Relaxed structures: HfN

Films of HfN were cut with (001) or (110) faces. Each has the bulk's composition, and bare surfaces. The in-plane lattice was held at the bulk's, and all atoms relaxed.

The (110) surface of HfN (Fm-3m), 12.7 Å film, relaxed in PBEsol (VASP):
16
Lattice="3.1752 0 0 0 4.4904 0 0 0 24.1412" pbc="T T F"
N 1.588 0 6.599
Hf 1.588 2.245 6.616
Hf 0 0 8.02
N 0 2.245 8.056
N 1.588 0 9.704
Hf 1.588 2.245 9.682
Hf 0 0 11.289
N 0 2.245 11.28
N 1.588 0 12.861
Hf 1.588 2.245 12.852
N 0 2.245 14.437
Hf 0 0 14.459
N 1.588 0 16.085
Hf 1.588 2.245 16.121
Hf 0 0 17.525
N 0 2.245 17.542
